Crystal record: MgZn3W4Se16 (C2)

This crystal was built from ZnWO4 (P2/c) by replacing 25% of the Zn by Mg in an ordered pattern, then replacing O by Se.

VASP relaxed the cell in r2SCAN, with PBE PAW potentials (Mg, Zn, Se, W_sv), a 520 eV cutoff, Gaussian smearing of 0.1 eV. That geometry also served for the hybrid HSE06 (VASP). A copy was also relaxed with PBEsol (VASP).

Computing times, on virtual CPUs of a shared Intel Xeon server
Method | k-points | One run
r2SCAN (VASP) | 5×5×5 | 20 min on 16 CPUs
PBEsol (VASP) | 5×5×5 | 4.5 min on 16 CPUs
TASK (VASP) | 5×5×5 | 15 min on 16 CPUs
HSE06 (VASP) | 3×3×3 | 2.5 h on 16 CPUs
One run is the wall time to compute the 24-atom cell from scratch, at fixed geometry with those k-points, plus any analysis of its bands, orbitals and charges, which differs between methods.

An atom moved by 1.4 Å as the cell relaxed, so its bonds may not be those that it was built with. The cell's proportions changed by 39% as it relaxed. Spin-orbit coupling is left out of the properties listed below, though the crystal holds W. The density of states is a broadened average over interpolated bands, and can be 20% or more from the value at the Fermi level itself.

data_MgZn3W4Se16
_symmetry_space_group_name_H-M 'C2'
_symmetry_Int_Tables_number 5
_cell_length_a 12.433
_cell_length_b 16.062
_cell_length_c 7.376
_cell_angle_alpha 90
_cell_angle_beta 125.03
_cell_angle_gamma 90
loop_
_atom_site_label
_atom_site_fract_x
_atom_site_fract_y
_atom_site_fract_z
Se1 0.4906 0.4471 0.2452
Se2 0.0204 0.4425 0.7594
Se3 0.2362 0.3059 0.2422
Se4 0.2341 0.8022 0.2379
Se5 0.2379 0.0827 0.7336
Se6 0.2603 0.0803 0.2808
Se7 0.011 0.1699 0.2725
Se8 0.0098 0.669 0.277
Mg1 0 0.5563 0
Zn1 0 0.0606 0
Zn2 0.2498 0.1913 0.0076
W1 0.251 0.2153 0.499
W2 0 0.0359 0.5
W3 0 0.5346 0.5

Method | Band gap (eV) | Formation energy (eV/atom) | Volume per atom (Å³) | Density of states within 0.4 eV of E_F (states/eV per atom)
r2SCAN | 0.03 | −0.368 | 25.13 | n/a
HSE06 | 0.32 | n/a | n/a | n/a
PBEsol | 0.00 | −0.246 | 23.49 | 0.23

At 0 K, the machine-learned potential PET-MAD-S 1.6 finds a vibration that is very soft or unstable.